Relaxed structures: Pb3SeTe2

Films of Pb3SeTe2 with (10-10) faces were cut to different thicknesses. Each has the bulk's composition, and bare surfaces. Indices refer to the conventional cell of the ordered crystal (P-3m1). On the cubic axes of the simpler crystal in which Se and Te aren't told apart, (10-10) is of the type {211}. The in-plane lattice was held at the bulk's, and all atoms relaxed.

Pb3SeTe2 (P-3m1), relaxed in PBE (VASP):
{"group": "P-3m1", "cell": {"a": 4.56, "c": 11.184}, "sites": [["Pb", "1b", 0, 0, 0.5], ["Pb", "2d", "1/3", "2/3", 0.8472], ["Se", "1a", 0, 0, 0], ["Te", "2d", "1/3", "2/3", 0.3267]]}

The (10-10) surface of Pb3SeTe2 (P-3m1), 3.9 Å film, relaxed in PBE (VASP):
6
Lattice="4.56 0 0 0 11.183 0 0 0 15.6325" pbc="T T F"
Pb 0 9.684 6.719
Te 0 3.559 6.913
Se 2.28 0 7.816
Pb 2.28 5.591 7.816
Te 0 7.624 8.719
Pb 0 1.499 8.913

The (10-10) surface of Pb3SeTe2 (P-3m1), 7.9 Å film, relaxed in PBE (VASP):
12
Lattice="4.56 0 0 0 11.183 0 0 0 19.5813" pbc="T T F"
Te 0 3.49 6.268
Pb 0 9.533 7
Pb 2.28 5.096 7.448
Se 2.28 10.998 7.904
Pb 0 1.964 9.007
Te 0 7.425 9.254
Te 2.28 3.758 10.328
Pb 2.28 9.219 10.574
Se 0 0.185 11.677
Pb 0 6.087 12.133
Pb 2.28 1.65 12.581
Te 2.28 7.693 13.313

The (10-10) surface of Pb3SeTe2 (P-3m1), 11.8 Å film, relaxed in PBE (VASP):
18
Lattice="4.56 0 0 0 11.183 0 0 0 23.5301" pbc="T T F"
Te 0 3.411 6.399
Pb 0 9.548 6.955
Pb 2.28 5.113 7.524
Se 2.28 11.078 7.882
Pb 0 1.861 9.072
Te 0 7.516 9.152
Te 2.28 3.74 10.357
Pb 2.28 9.486 10.494
Se 0 0 11.765
Pb 0 5.591 11.765
Pb 2.28 1.697 13.036
Te 2.28 7.443 13.173
Te 0 3.667 14.378
Pb 0 9.322 14.458
Se 2.28 0.105 15.649
Pb 2.28 6.07 16.007
Pb 0 1.635 16.575
Te 0 7.772 17.131

The (10-10) surface of Pb3SeTe2 (P-3m1), 15.8 Å film, relaxed in PBE (VASP):
24
Lattice="4.56 0 0 0 11.183 0 0 0 27.4789" pbc="T T F"
Te 0 3.411 6.394
Pb 0 9.673 6.901
Pb 2.28 5.094 7.57
Se 2.28 11.132 7.91
Te 0 7.541 9.042
Pb 0 1.951 9.079
Te 2.28 3.747 10.404
Pb 2.28 9.367 10.417
Pb 0 5.722 11.828
Se 0 11.143 11.822
Pb 2.28 1.57 13.054
Te 2.28 7.51 13.172
Te 0 3.673 14.306
Pb 0 9.613 14.425
Se 2.28 0.04 15.657
Pb 2.28 5.46 15.651
Pb 0 1.816 17.062
Te 0 7.435 17.075
Te 2.28 3.642 18.437
Pb 2.28 9.232 18.4
Se 0 0.051 19.569
Pb 0 6.089 19.909
Pb 2.28 1.51 20.577
Te 2.28 7.772 21.085
